Relaxed structures: C2Si3

Hydrostatic pressure was applied to C2Si3. The atoms and the lattice relaxed at each pressure.

C2Si3 (Imma), at 1.5 GPa, relaxed in r2SCAN (VASP):
{"group": "Imma", "cell": {"a": 3.165, "b": 3.208, "c": 23.989}, "sites": [["C", "4e", 0, 0.25, 0.019], ["C", "4e", 0, 0.25, 0.8268], ["Si", "4e", 0, 0.25, 0.2156], ["Si", "4e", 0, 0.25, 0.438], ["Si", "4e", 0, 0.25, 0.6293]]}

C2Si3 (Imma), at 3 GPa, relaxed in r2SCAN (VASP):
{"group": "Imma", "cell": {"a": 3.157, "b": 3.191, "c": 23.953}, "sites": [["C", "4e", 0, 0.25, 0.4811], ["C", "4e", 0, 0.25, 0.6731], ["Si", "4e", 0, 0.25, 0.062], ["Si", "4e", 0, 0.25, 0.2844], ["Si", "4e", 0, 0.25, 0.8706]]}

C2Si3 (Imma), at 4.5 GPa, relaxed in r2SCAN (VASP):
{"group": "Imma", "cell": {"a": 3.148, "b": 3.176, "c": 23.919}, "sites": [["C", "4e", 0, 0.25, 0.0189], ["C", "4e", 0, 0.25, 0.8269], ["Si", "4e", 0, 0.25, 0.2156], ["Si", "4e", 0, 0.25, 0.438], ["Si", "4e", 0, 0.25, 0.6294]]}
